Relaxed structures: InSnSb

The amount of Mg in InSnSb was varied, by putting it in place of one In atom in cells of 24 and 12 atoms. In each cell the atoms and the lattice relaxed.

InSnSb (P63mc), relaxed in r2SCAN (our DFT code):
{"group": "P6_3mc", "cell": {"a": 4.297, "c": 11.228}, "sites": [["In", "2b", "1/3", "2/3", 0.9994], ["Sb", "2a", 0, 0, 0.1688], ["Sn", "2b", "1/3", "2/3", 0.3188]]}

InSnSb (P63mc), relaxed in LDA (VASP):
{"group": "P6_3mc", "cell": {"a": 4.214, "c": 10.955}, "sites": [["In", "2b", "1/3", "2/3", 0.9988], ["Sb", "2a", 0, 0, 0.1652], ["Sn", "2b", "1/3", "2/3", 0.323]]}

InSnSb (P63mc), relaxed in r2SCAN+SOC (our DFT code):
{"group": "P6_3mc", "cell": {"a": 4.297, "c": 11.214}, "sites": [["In", "2b", "1/3", "2/3", 0.9993], ["Sb", "2a", 0, 0, 0.1686], ["Sn", "2b", "1/3", "2/3", 0.3191]]}

InSnSb (P63mc), relaxed in r2SCAN-L (VASP):
{"group": "P6_3mc", "cell": {"a": 4.317, "c": 11.343}, "sites": [["In", "2b", "1/3", "2/3", 0.9995], ["Sb", "2a", 0, 0, 0.1706], ["Sn", "2b", "1/3", "2/3", 0.3169]]}

InSnSb (P63mc), relaxed in HSE06 (our DFT code):
{"group": "P6_3mc", "cell": {"a": 4.287, "c": 11.314}, "sites": [["In", "2b", "1/3", "2/3", 0.0005], ["Sb", "2a", 0, 0, 0.1699], ["Sn", "2b", "1/3", "2/3", 0.3166]]}

Mg substituting for In in InSnSb (P63mc), 12.5% Mg, relaxed in r2SCAN (our DFT code):
{"group": "P3m1", "cell": {"a": 8.585, "c": 11.141}, "sites": [["In", "1c", "2/3", "1/3", 0.4943], ["In", "3d", 0.1722, 0.3444, 0.5025], ["In", "3d", 0.5004, 0.0008, 0.9958], ["Mg", "1a", 0, 0, 0.0141], ["Sb", "1b", "1/3", "2/3", 0.1633], ["Sb", "1b", "1/3", "2/3", 0.6798], ["Sb", "3d", 0.3318, 0.1659, 0.1673], ["Sb", "3d", 0.3344, 0.1672, 0.6646], ["Sn", "1a", 0, 0, 0.3236], ["Sn", "1c", "2/3", "1/3", 0.8156], ["Sn", "3d", 0.0007, 0.5003, 0.3149], ["Sn", "3d", 0.1575, 0.315, 0.8233]]}

Mg substituting for In in InSnSb (P63mc), 12.5% Mg, relaxed in PBEsol (our DFT code):
{"group": "P3m1", "cell": {"a": 8.478, "c": 11.037}, "sites": [["In", "1c", "2/3", "1/3", 0.4931], ["In", "3d", 0.1732, 0.3464, 0.5021], ["In", "3d", 0.501, 0.0021, 0.9953], ["Mg", "1a", 0, 0, 0.0137], ["Sb", "1b", "1/3", "2/3", 0.1608], ["Sb", "1b", "1/3", "2/3", 0.6815], ["Sb", "3d", 0.3319, 0.1659, 0.1667], ["Sb", "3d", 0.3342, 0.1671, 0.662], ["Sn", "1a", 0, 0, 0.327], ["Sn", "1c", "2/3", "1/3", 0.8165], ["Sn", "3d", 0.0015, 0.5008, 0.3168], ["Sn", "3d", 0.1573, 0.3145, 0.8249]]}

Mg substituting for In in InSnSb (P63mc), 12.5% Mg, relaxed in r2SCAN+SOC (our DFT code):
{"group": "P3m1", "cell": {"a": 8.591, "c": 11.123}, "sites": [["In", "1c", "2/3", "1/3", 0.4942], ["In", "3d", 0.1723, 0.3445, 0.5025], ["In", "3d", 0.5005, 0.0009, 0.9956], ["Mg", "1a", 0, 0, 0.0141], ["Sb", "1b", "1/3", "2/3", 0.1631], ["Sb", "1b", "1/3", "2/3", 0.6796], ["Sb", "3d", 0.3317, 0.1659, 0.1673], ["Sb", "3d", 0.3343, 0.1671, 0.6645], ["Sn", "1a", 0, 0, 0.3241], ["Sn", "1c", "2/3", "1/3", 0.8155], ["Sn", "3d", 0.0007, 0.5003, 0.315], ["Sn", "3d", 0.1575, 0.315, 0.8236]]}

Mg substituting for In in InSnSb (P63mc), 12.5% Mg, relaxed in r2SCAN-L (VASP):
{"group": "P3m1", "cell": {"a": 8.613, "c": 11.247}, "sites": [["In", "1c", "2/3", "1/3", 0.493], ["In", "3d", 0.1738, 0.3476, 0.5039], ["In", "3d", 0.501, 0.0019, 0.9953], ["Mg", "1a", 0, 0, 0.0158], ["Sb", "1b", "1/3", "2/3", 0.1637], ["Sb", "1b", "1/3", "2/3", 0.6838], ["Sb", "3d", 0.3299, 0.1649, 0.1674], ["Sb", "3d", 0.334, 0.167, 0.6658], ["Sn", "1a", 0, 0, 0.3235], ["Sn", "1c", "2/3", "1/3", 0.8129], ["Sn", "3d", 0.0009, 0.5005, 0.3123], ["Sn", "3d", 0.1559, 0.3117, 0.8232]]}

Mg substituting for In in InSnSb (P63mc), 12.5% Mg, relaxed in HSE06 (our DFT code):
{"group": "P3m1", "cell": {"a": 8.551, "c": 11.227}, "sites": [["In", "1c", "2/3", "1/3", 0.4946], ["In", "3d", 0.1733, 0.3466, 0.5038], ["In", "3d", 0.5004, 0.0008, 0.9966], ["Mg", "1a", 0, 0, 0.0134], ["Sb", "1b", "1/3", "2/3", 0.1647], ["Sb", "1b", "1/3", "2/3", 0.6828], ["Sb", "3d", 0.3305, 0.1653, 0.1681], ["Sb", "3d", 0.3346, 0.1673, 0.6653], ["Sn", "1a", 0, 0, 0.3227], ["Sn", "1c", "2/3", "1/3", 0.8137], ["Sn", "3d", 0.0002, 0.5001, 0.3127], ["Sn", "3d", 0.157, 0.3139, 0.8216]]}

Mg substituting for In in InSnSb (P63mc), 12.5% Mg, relaxed in LDA (SIESTA):
{"group": "P3m1", "cell": {"a": 8.449, "c": 10.929}, "sites": [["In", "1c", "2/3", "1/3", 0.4932], ["In", "3d", 0.1715, 0.343, 0.5005], ["In", "3d", 0.5008, 0.0016, 0.9951], ["Mg", "1a", 0, 0, 0.0121], ["Sb", "1b", "1/3", "2/3", 0.161], ["Sb", "1b", "1/3", "2/3", 0.6776], ["Sb", "3d", 0.3327, 0.1663, 0.1657], ["Sb", "3d", 0.3342, 0.1671, 0.6619], ["Sn", "1a", 0, 0, 0.3271], ["Sn", "1c", "2/3", "1/3", 0.819], ["Sn", "3d", 0.001, 0.5005, 0.3192], ["Sn", "3d", 0.1589, 0.3178, 0.8262]]}

Mg substituting for In in InSnSb (P63mc), 25% Mg, relaxed in r2SCAN (our DFT code):
12
Lattice="4.292 0 0 -2.146 3.717 0 0 0 22.1608" pbc="T T T"
Mg 0 2.478 0.045
Sb 0 0 1.737
Sn 0 2.478 3.4
In 2.146 1.239 5.465
Sb 0 0 7.368
Sn 2.146 1.239 9.049
In 0 2.478 11.096
Sb 0 0 12.964
Sn 0 2.478 14.661
In 2.146 1.239 16.7
Sb 0 0 18.55
Sn 2.146 1.239 20.273

Mg substituting for In in InSnSb (P63mc), 25% Mg, relaxed in PBEsol (our DFT code):
12
Lattice="4.2451 0 0 -2.1225 3.6763 0 0 0 21.9111" pbc="T T T"
Mg 0 2.451 0.037
Sb 0 0 1.726
Sn 0 2.451 3.401
In 2.123 1.225 5.406
Sb 0 0 7.268
Sn 2.123 1.225 8.973
In 0 2.451 10.956
Sb 0 0 12.797
Sn 0 2.451 14.513
In 2.123 1.225 16.491
Sb 0 0 18.323
Sn 2.123 1.225 20.051

Mg substituting for In in InSnSb (P63mc), 25% Mg, relaxed in LDA (VASP):
12
Lattice="4.2166 0 0 -2.1083 3.6516 0 0 0 21.6525" pbc="T T T"
Mg 0 2.434 0.042
Sb 0 0 1.703
Sn 0 2.434 3.385
In 2.108 1.217 5.34
Sb 0 0 7.165
Sn 2.108 1.217 8.884
In 0 2.434 10.821
Sb 0 0 12.628
Sn 0 2.434 14.357
In 2.108 1.217 16.288
Sb 0 0 18.087
Sn 2.108 1.217 19.825

Mg substituting for In in InSnSb (P63mc), 25% Mg, relaxed in r2SCAN+SOC (our DFT code):
12
Lattice="4.293 0 0 -2.1465 3.7178 0 0 0 22.1391" pbc="T T T"
Mg 0 2.479 0.043
Sb 0 0 1.734
Sn 0 2.479 3.398
In 2.146 1.239 5.458
Sb 0 0 7.359
Sn 2.146 1.239 9.042
In 0 2.479 11.084
Sb 0 0 12.951
Sn 0 2.479 14.65
In 2.146 1.239 16.684
Sb 0 0 18.53
Sn 2.146 1.239 20.255

Mg substituting for In in InSnSb (P63mc), 25% Mg, relaxed in r2SCAN-L (VASP):
12
Lattice="4.307 0 0 -2.1535 3.73 0 0 0 22.3885" pbc="T T T"
Mg 0 2.487 0.011
Sb 0 0 1.695
Sn 0 2.487 3.365
In 2.154 1.243 5.504
Sb 0 0 7.457
Sn 2.154 1.243 9.117
In 0 2.487 11.233
Sb 0 0 13.145
Sn 0 2.487 14.82
In 2.154 1.243 16.919
Sb 0 0 18.783
Sn 2.154 1.243 20.504

Mg substituting for In in InSnSb (P63mc), 25% Mg, relaxed in HSE06 (our DFT code):
12
Lattice="4.2803 0 0 -2.1401 3.7068 0 0 0 22.3117" pbc="T T T"
Mg 0 2.471 0.037
Sb 0 0 1.752
Sn 0 2.471 3.397
In 2.14 1.236 5.511
Sb 0 0 7.433
Sn 2.14 1.236 9.09
In 0 2.471 11.183
Sb 0 0 13.067
Sn 0 2.471 14.741
In 2.14 1.236 16.831
Sb 0 0 18.696
Sn 2.14 1.236 20.396
